Relaxed structures: Cs3FeBr5

In Cs3FeBr5, one Fe atom in 4 was replaced by Ga or Bi. All runs used one cell of 36 atoms, in which the atoms and the lattice relaxed.

Cs3FeBr5 (I4/mcm), spin-polarized, relaxed in r2SCAN:
{"group": "I4/mcm", "cell": {"a": 9.711, "c": 15.141}, "sites": [["Br", "4c", 0, 0, 0], ["Br", "16l", 0.1446, 0.3554, 0.1572], ["Cs", "4a", 0, 0, 0.25], ["Cs", "8h", 0.1593, 0.3407, 0.5], ["Fe", "4b", 0, 0.5, 0.25]]}

Cs3FeBr5 (I4/mcm), spin-polarized, relaxed in PBEsol:
{"group": "I4/mcm", "cell": {"a": 9.523, "c": 14.941}, "sites": [["Br", "4c", 0, 0, 0], ["Br", "16l", 0.1437, 0.3563, 0.1557], ["Cs", "4a", 0, 0, 0.25], ["Cs", "8h", 0.1599, 0.3401, 0.5], ["Fe", "4b", 0, 0.5, 0.25]]}

Ga substituting for Fe in Cs3FeBr5 (I4/mcm), 1 in 4, spin-polarized, relaxed in r2SCAN:
{"group": "P-42m", "cell": {"a": 9.659, "c": 15.383}, "sites": [["Br", "4m", 0, 0.5, 0.2431], ["Br", "4n", 0.1428, 0.1428, 0.5961], ["Br", "4n", 0.1481, 0.1481, 0.9083], ["Br", "4n", 0.3565, 0.3565, 0.403], ["Br", "4n", 0.3609, 0.3609, 0.0921], ["Cs", "2e", 0, 0.5, 0], ["Cs", "2f", 0, 0.5, 0.5], ["Cs", "4n", 0.1562, 0.1562, 0.2506], ["Cs", "4n", 0.3363, 0.3363, 0.7433], ["Fe", "1a", 0, 0, 0], ["Fe", "1b", 0.5, 0.5, 0.5], ["Fe", "1c", 0, 0, 0.5], ["Ga", "1d", 0.5, 0.5, 0]]}

Ga substituting for Fe in Cs3FeBr5 (I4/mcm), 1 in 4, spin-polarized, relaxed in PBEsol:
{"group": "P-42m", "cell": {"a": 9.518, "c": 15.008}, "sites": [["Br", "4m", 0, 0.5, 0.2434], ["Br", "4n", 0.1444, 0.1444, 0.5945], ["Br", "4n", 0.1465, 0.1465, 0.906], ["Br", "4n", 0.3554, 0.3554, 0.404], ["Br", "4n", 0.3594, 0.3594, 0.0934], ["Cs", "2e", 0, 0.5, 0], ["Cs", "2f", 0, 0.5, 0.5], ["Cs", "4n", 0.155, 0.155, 0.2536], ["Cs", "4n", 0.3365, 0.3365, 0.7416], ["Fe", "1a", 0, 0, 0], ["Fe", "1b", 0.5, 0.5, 0.5], ["Fe", "1c", 0, 0, 0.5], ["Ga", "1d", 0.5, 0.5, 0]]}

Ga substituting for Fe in Cs3FeBr5 (I4/mcm), 1 in 4, spin-polarized, relaxed in HSE06:
{"group": "P-42m", "cell": {"a": 9.791, "c": 15.737}, "sites": [["Br", "4m", 0, 0.5, 0.2516], ["Br", "4n", 0.1397, 0.1397, 0.9038], ["Br", "4n", 0.1403, 0.1403, 0.5952], ["Br", "4n", 0.353, 0.353, 0.0997], ["Br", "4n", 0.3601, 0.3601, 0.4043], ["Cs", "2e", 0, 0.5, 0], ["Cs", "2f", 0, 0.5, 0.5], ["Cs", "4n", 0.1622, 0.1622, 0.253], ["Cs", "4n", 0.3352, 0.3352, 0.749], ["Fe", "1a", 0, 0, 0], ["Fe", "1b", 0.5, 0.5, 0.5], ["Fe", "1c", 0, 0, 0.5], ["Ga", "1d", 0.5, 0.5, 0]]}

Bi substituting for Fe in Cs3FeBr5 (I4/mcm), 1 in 4, spin-polarized, relaxed in r2SCAN:
36
Lattice="-9.671 -0.0827 0.0366 -0.0826 -9.5833 -0.0178 -0.0595 0.0288 16.2358" pbc="T T T"
Br -9.665 -0.125 0.542
Br -7.781 -5.588 2.167
Br -2.239 -4.174 2.226
Br -3.618 -8.169 2.636
Br -6.151 -1.522 2.639
Bi -0.132 -4.765 3.974
Fe -4.854 -0.048 4.084
Cs -9.653 -0.164 4.28
Cs -4.992 -4.827 4.52
Br -6.348 -8.273 5.581
Br -3.477 -1.4 5.619
Br -1.789 -5.863 6.046
Br -8.138 -3.622 6.053
Br -0.119 -9.54 8.105
Cs -3.442 -8.077 8.198
Cs -8.222 -6.408 8.265
Br -4.933 -4.804 8.35
Cs -1.624 -3.163 8.304
Cs -6.392 -1.529 8.256
Br -6.323 -8.213 10.655
Br -1.451 -6.155 10.67
Br -8.37 -3.461 10.736
Br -3.507 -1.355 10.681
Cs -9.792 -9.631 11.972
Cs -4.897 -4.816 12.042
Fe -4.949 -9.561 12.147
Fe -9.753 -4.858 12.197
Br -3.414 -8.4 13.621
Br -8.489 -6.363 13.641
Br -1.353 -3.285 13.614
Br -6.391 -1.155 13.642
Br -4.916 -4.822 15.597
Cs -8.093 -3.152 15.925
Cs -1.684 -6.473 15.967
Cs -6.483 -8.028 16.243
Cs -3.361 -1.595 16.216

Bi substituting for Fe in Cs3FeBr5 (I4/mcm), 1 in 4, spin-polarized, relaxed in PBEsol:
36
Lattice="-9.5344 -0.0921 0.0382 -0.0921 -9.4334 -0.0224 -0.0627 0.0367 15.9032" pbc="T T T"
Br -9.525 -0.133 0.496
Br -7.629 -5.481 2.121
Br -2.263 -4.157 2.162
Br -3.527 -8.131 2.552
Br -6.112 -1.44 2.574
Bi -0.136 -4.674 3.884
Fe -4.788 -0.051 4.018
Cs -9.52 -0.166 4.175
Cs -4.93 -4.731 4.459
Br -6.288 -8.173 5.472
Br -3.404 -1.348 5.52
Br -1.773 -5.776 5.94
Br -8.033 -3.548 5.952
Br -0.129 -9.385 7.966
Cs -3.4 -7.951 8.049
Cs -8.119 -6.311 8.099
Cs -1.603 -3.108 8.142
Cs -6.31 -1.503 8.114
Br -4.872 -4.728 8.163
Br -6.234 -8.059 10.43
Br -1.456 -6.039 10.447
Br -8.242 -3.428 10.514
Br -3.471 -1.36 10.465
Cs -9.667 -9.482 11.738
Cs -4.838 -4.745 11.802
Fe -4.895 -9.415 11.882
Fe -9.622 -4.789 11.94
Br -3.418 -8.225 13.329
Br -1.374 -3.262 13.334
Br -8.343 -6.239 13.36
Br -6.275 -1.18 13.352
Br -4.857 -4.742 15.299
Cs -1.669 -6.369 15.598
Cs -7.99 -3.107 15.571
Cs -6.402 -7.905 15.903
Cs -3.314 -1.565 15.879

Bi substituting for Fe in Cs3FeBr5 (I4/mcm), 1 in 4, spin-polarized, relaxed in HSE06:
36
Lattice="-9.8628 -0.0975 0.0442 -0.0977 -9.7325 -0.0326 -0.0729 0.054 16.4512" pbc="T T T"
Cs -3.285 -1.744 0.029
Cs -6.655 -8.087 0.069
Br -9.853 -0.157 0.689
Br -7.981 -5.529 2.231
Br -2.297 -4.409 2.27
Br -3.768 -8.386 2.568
Br -6.249 -1.522 2.674
Bi -0.175 -4.831 4.041
Fe -4.95 -0.048 4.158
Cs -9.751 -0.267 4.352
Cs -5.118 -4.855 4.601
Br -6.496 -8.46 5.66
Br -3.531 -1.326 5.736
Br -1.85 -5.832 6.123
Br -8.341 -3.736 6.121
Br -0.134 -9.666 8.224
Cs -3.467 -8.135 8.288
Cs -8.366 -6.526 8.374
Br -5.057 -4.872 8.421
Cs -1.7 -3.154 8.425
Cs -6.588 -1.6 8.364
Br -6.373 -8.312 10.743
Br -1.486 -6.165 10.789
Br -3.696 -1.408 10.787
Br -8.546 -3.556 10.878
Cs -9.996 -9.774 12.071
Cs -5 -4.901 12.115
Fe -5.068 -9.705 12.296
Fe -9.957 -4.925 12.376
Br -3.409 -8.679 13.768
Br -8.792 -6.51 13.84
Br -1.273 -3.265 13.813
Br -6.596 -0.968 13.861
Br -5.029 -4.879 15.669
Cs -8.174 -3.113 16.126
Cs -1.829 -6.649 16.153
